Relaxed structures: Sb4SeSTe4

Sheets with different numbers of (001) layers were taken from layered Sb4SeSTe4, stacked as in the bulk. Indices refer to the conventional cell of the ordered crystal (P1). Each sheet stands free in vacuum, and its atoms and in-plane lattice relaxed.

Sb4SeSTe4 (Pm), relaxed in PBE+D3(BJ) (VASP):
{"group": "Pm", "cell": {"a": 7.221, "b": 4.17, "c": 10.137, "beta": 104.3}, "sites": [["S", "1b", 0.5299, 0.5, 0.3427], ["Sb", "1a", 0.6441, 0, 0.206], ["Sb", "1a", 0.836, 0, 0.7972], ["Sb", "1b", 0.1725, 0.5, 0.2085], ["Sb", "1b", 0.3538, 0.5, 0.7961], ["Se", "1a", 0.464, 0, 0.641], ["Te", "1a", 0.0557, 0, 0.3823], ["Te", "1a", 0.2493, 0, 0.9944], ["Te", "1b", 0.7514, 0.5, 0.0111], ["Te", "1b", 0.9433, 0.5, 0.6209]]}

Sb4SeSTe4 (Pm), relaxed in LDA (our DFT code):
{"group": "Pm", "cell": {"a": 7.175, "b": 4.143, "c": 10.035, "beta": 104.44}, "sites": [["S", "1b", 0.5314, 0.5, 0.3424], ["Sb", "1a", 0.6443, 0, 0.2051], ["Sb", "1a", 0.8345, 0, 0.7951], ["Sb", "1b", 0.1738, 0.5, 0.2102], ["Sb", "1b", 0.3536, 0.5, 0.797], ["Se", "1a", 0.4626, 0, 0.6416], ["Te", "1a", 0.0563, 0, 0.3835], ["Te", "1a", 0.2489, 0, 0.9951], ["Te", "1b", 0.7519, 0.5, 0.0105], ["Te", "1b", 0.9428, 0.5, 0.6195]]}

Sb4SeSTe4 (Pm), relaxed in r2SCAN+rVV10 (our DFT code):
{"group": "Pm", "cell": {"a": 7.277, "b": 4.188, "c": 10.472, "beta": 103.96}, "sites": [["S", "1b", 0.5242, 0.5, 0.3296], ["Sb", "1a", 0.637, 0, 0.1908], ["Sb", "1a", 0.8321, 0, 0.7907], ["Sb", "1b", 0.177, 0.5, 0.2137], ["Sb", "1b", 0.3614, 0.5, 0.8115], ["Se", "1a", 0.4683, 0, 0.6562], ["Te", "1a", 0.0529, 0, 0.3727], ["Te", "1a", 0.2485, 0, 0.9969], ["Te", "1b", 0.7506, 0.5, 0.0081], ["Te", "1b", 0.9478, 0.5, 0.6299]]}

Sb4SeSTe4 (Pm), relaxed in optB88-vdW (CP2K):
{"group": "Pm", "cell": {"a": 7.475, "b": 4.303, "c": 10.452, "beta": 104.4}, "sites": [["S", "1b", 0.5268, 0.5, 0.3401], ["Sb", "1a", 0.6392, 0, 0.1971], ["Sb", "1a", 0.8288, 0, 0.7869], ["Sb", "1b", 0.1818, 0.5, 0.2172], ["Sb", "1b", 0.3598, 0.5, 0.8048], ["Se", "1a", 0.4656, 0, 0.6464], ["Te", "1a", 0.0549, 0, 0.378], ["Te", "1a", 0.249, 0, 0.9949], ["Te", "1b", 0.7498, 0.5, 0.0109], ["Te", "1b", 0.9442, 0.5, 0.6236]]}

A sheet of Sb4SeSTe4 (Pm), 1 layer, relaxed in PBE+D3(BJ) (VASP):
10
Lattice="7.1543 0.0054 0 -0.0032 4.1425 0 0 0 20.667" pbc="T T F"
Te 6.572 3.112 6.523
S 2.977 1.038 6.994
Sb 0.693 1.036 8.213
Sb 4.112 3.11 8.372
Te 5.386 1.04 10.298
Te 1.757 3.108 10.369
Sb 3.019 1.038 12.3
Sb 6.494 3.112 12.449
Se 4.159 3.11 13.874
Te 0.587 1.036 14.151

A sheet of Sb4SeSTe4 (Pm), 1 layer, relaxed in LDA (our DFT code):
10
Lattice="7.1001 0.0054 0 -0.0031 4.1073 0 0 0 20.667" pbc="T T F"
Te 6.522 3.085 6.584
S 2.953 1.029 7.042
Sb 0.685 1.027 8.245
Sb 4.079 3.084 8.387
Te 5.343 1.031 10.298
Te 1.747 3.082 10.37
Sb 2.997 1.029 12.286
Sb 6.446 3.085 12.417
Se 4.132 3.084 13.822
Te 0.582 1.027 14.093

A sheet of Sb4SeSTe4 (Pm), 1 layer, relaxed in r2SCAN+rVV10 (our DFT code):
10
Lattice="7.2199 0.0055 0 -0.0032 4.1622 0 0 0 20.667" pbc="T T F"
Te 6.655 3.127 6.494
S 2.983 1.043 7.009
Sb 0.711 1.041 8.105
Sb 4.12 3.125 8.44
Te 5.426 1.045 10.308
Te 1.778 3.123 10.361
Sb 3.07 1.043 12.235
Sb 6.54 3.127 12.563
Se 4.21 3.125 13.852
Te 0.591 1.041 14.176

A sheet of Sb4SeSTe4 (Pm), 1 layer, relaxed in optB88-vdW (CP2K):
10
Lattice="7.3559 0.0056 0 -0.0032 4.2552 0 0 0 20.667" pbc="T T F"
Te 6.769 3.197 6.399
S 3.054 1.066 6.918
Sb 0.733 1.064 8.035
Sb 4.209 3.195 8.398
Te 5.536 1.068 10.306
Te 1.802 3.193 10.364
Sb 3.123 1.066 12.275
Sb 6.66 3.196 12.634
Se 4.273 3.195 13.938
Te 0.605 1.064 14.277

A sheet of Sb4SeSTe4 (Pm), 2 layers, relaxed in PBE+D3(BJ) (VASP):
20
Lattice="7.1819 0.0056 0 -0.0031 4.154 0 0 0 31.3871" pbc="T T F"
Te 6.537 3.119 6.946
S 2.904 1.039 7.399
Sb 0.619 1.037 8.647
Sb 4.049 3.117 8.742
Te 5.313 1.041 10.672
Te 1.717 3.115 10.789
Sb 2.962 1.039 12.744
Sb 6.434 3.119 12.767
Se 4.142 3.117 14.292
Te 0.471 1.037 14.506
Te 1.888 3.115 16.885
S 5.424 1.04 17.3
Sb 3.172 1.039 18.587
Sb 6.578 3.118 18.674
Te 0.664 1.037 20.6
Te 4.23 3.116 20.71
Sb 5.494 1.04 22.637
Sb 1.797 3.115 22.747
Se 6.639 3.118 24.188
Te 3.034 1.038 24.455

A sheet of Sb4SeSTe4 (Pm), 2 layers, relaxed in LDA (our DFT code):
20
Lattice="7.1336 0.0055 0 -0.0031 4.1237 0 0 0 31.3871" pbc="T T F"
Te 6.482 3.096 7.068
S 2.877 1.031 7.517
Sb 0.603 1.03 8.731
Sb 4.008 3.094 8.831
Te 5.27 1.033 10.738
Te 1.693 3.092 10.847
Sb 2.93 1.031 12.778
Sb 6.378 3.096 12.819
Se 4.101 3.094 14.311
Te 0.463 1.029 14.536
Te 1.884 3.092 16.855
S 5.399 1.033 17.274
Sb 3.161 1.031 18.54
Sb 6.544 3.096 18.636
Te 0.671 1.029 20.542
Te 4.211 3.094 20.646
Sb 5.468 1.033 22.553
Sb 1.795 3.092 22.662
Se 6.606 3.096 24.068
Te 3.024 1.031 24.334

A sheet of Sb4SeSTe4 (Pm), 2 layers, relaxed in r2SCAN+rVV10 (our DFT code):
20
Lattice="7.244 0.006 0 -0.0029 4.1733 0 0 0 31.3871" pbc="T T F"
Te 6.61 3.134 6.748
S 2.911 1.043 7.256
Sb 0.635 1.042 8.361
Sb 4.051 3.134 8.667
Te 5.357 1.046 10.53
Te 1.723 3.13 10.611
Sb 3.005 1.044 12.496
Sb 6.47 3.134 12.737
Se 4.175 3.131 14.099
Te 0.49 1.042 14.372
Te 1.914 3.129 17.023
S 5.459 1.044 17.479
Sb 3.218 1.044 18.638
Sb 6.619 3.136 18.907
Te 0.668 1.041 20.779
Te 4.268 3.131 20.859
Sb 5.567 1.046 22.725
Sb 1.803 3.129 23.03
Se 6.708 3.133 24.324
Te 3.062 1.043 24.647

A sheet of Sb4SeSTe4 (Pm), 2 layers, relaxed in optB88-vdW (CP2K):
20
Lattice="7.4105 0.006 0 -0.003 4.2765 0 0 0 31.3871" pbc="T T F"
Te 6.747 3.211 6.666
S 2.97 1.07 7.169
Sb 0.644 1.068 8.309
Sb 4.136 3.21 8.61
Te 5.469 1.072 10.512
Te 1.756 3.206 10.621
Sb 3.058 1.07 12.548
Sb 6.593 3.211 12.773
Se 4.258 3.207 14.187
Te 0.483 1.068 14.434
Te 1.963 3.207 16.968
S 5.598 1.071 17.38
Sb 3.329 1.07 18.597
Sb 6.791 3.213 18.858
Te 0.689 1.068 20.767
Te 4.373 3.208 20.877
Sb 5.708 1.071 22.774
Sb 1.855 3.207 23.092
Se 6.866 3.209 24.408
Te 3.14 1.07 24.738
